Relaxed structures: SbIn3S6

In SbIn3S6, every S atom was replaced by O, Se or Te. Each began in the structure of SbIn3S6, and the atoms and the lattice relaxed within its symmetry.

SbIn3O6 (P21/m), unstable to distortion according to a learned potential, relaxed in PBEsol (VASP) (doubtful: it relaxed to a cell whose proportions differ from the given one's by over 8%):
{"group": "P2_1/m", "cell": {"a": 8.899, "b": 3.355, "c": 8.983, "beta": 106.8}, "sites": [["In", "2e", 0.0772, 0.25, 0.6587], ["In", "2e", 0.167, 0.75, 0.0049], ["In", "2e", 0.4751, 0.75, 0.8151], ["O", "2e", 0.0356, 0.25, 0.8925], ["O", "2e", 0.0871, 0.25, 0.4229], ["O", "2e", 0.2294, 0.75, 0.7576], ["O", "2e", 0.2919, 0.25, 0.2375], ["O", "2e", 0.4098, 0.75, 0.0529], ["O", "2e", 0.4551, 0.25, 0.6135], ["Sb", "2e", 0.3167, 0.75, 0.4049]]}

SbIn3Se6 (P21/m), relaxed in PBEsol (VASP):
{"group": "P2_1/m", "cell": {"a": 11.027, "b": 4.004, "c": 13.093, "beta": 114.82}, "sites": [["In", "2e", 0.1196, 0.25, 0.9697], ["In", "2e", 0.271, 0.75, 0.784], ["In", "2e", 0.4819, 0.75, 0.374], ["Sb", "2e", 0.0887, 0.75, 0.41], ["Se", "2e", 0.0191, 0.75, 0.7545], ["Se", "2e", 0.1489, 0.75, 0.1111], ["Se", "2e", 0.1507, 0.25, 0.5864], ["Se", "2e", 0.3324, 0.25, 0.4172], ["Se", "2e", 0.3359, 0.25, 0.9333], ["Se", "2e", 0.49, 0.75, 0.7513]]}

SbIn3Te6 (P21/m), relaxed in PBEsol (VASP):
{"group": "P2_1/m", "cell": {"a": 11.732, "b": 4.302, "c": 14.09, "beta": 114.33}, "sites": [["In", "2e", 0.1222, 0.25, 0.976], ["In", "2e", 0.2783, 0.75, 0.796], ["In", "2e", 0.4853, 0.75, 0.3809], ["Sb", "2e", 0.0813, 0.75, 0.4116], ["Te", "2e", 0.0245, 0.75, 0.7557], ["Te", "2e", 0.1469, 0.75, 0.1181], ["Te", "2e", 0.1573, 0.25, 0.5819], ["Te", "2e", 0.3254, 0.25, 0.4132], ["Te", "2e", 0.3465, 0.25, 0.9458], ["Te", "2e", 0.4889, 0.75, 0.7477]]}

SbIn3Se6 (P21/m), held on the lattice of SbIn3S6, relaxed in r2SCAN (VASP):
{"group": "P2_1/m", "cell": {"a": 10.769, "b": 3.879, "c": 12.632, "beta": 114.84}, "sites": [["In", "2e", 0.1231, 0.25, 0.9699], ["In", "2e", 0.2766, 0.75, 0.7842], ["In", "2e", 0.4716, 0.75, 0.3659], ["Sb", "2e", 0.0916, 0.75, 0.4061], ["Se", "2e", 0.023, 0.75, 0.7629], ["Se", "2e", 0.1536, 0.25, 0.5898], ["Se", "2e", 0.1542, 0.75, 0.1175], ["Se", "2e", 0.3307, 0.25, 0.4225], ["Se", "2e", 0.3465, 0.25, 0.9391], ["Se", "2e", 0.495, 0.25, 0.2361]]}

SbIn3Se6 (P21/m), held on the lattice of SbIn3S6, relaxed in PBEsol (VASP):
{"group": "P2_1/m", "cell": {"a": 10.577, "b": 3.84, "c": 12.323, "beta": 114.64}, "sites": [["In", "2e", 0.1068, 0.25, 0.6375], ["In", "2e", 0.1554, 0.75, 0.0268], ["In", "2e", 0.4939, 0.25, 0.2173], ["Sb", "2e", 0.3102, 0.75, 0.4062], ["Se", "2e", 0.0328, 0.25, 0.8761], ["Se", "2e", 0.0947, 0.25, 0.4216], ["Se", "2e", 0.2542, 0.25, 0.2326], ["Se", "2e", 0.2571, 0.75, 0.7715], ["Se", "2e", 0.4127, 0.75, 0.0573], ["Se", "2e", 0.4346, 0.25, 0.5917]]}
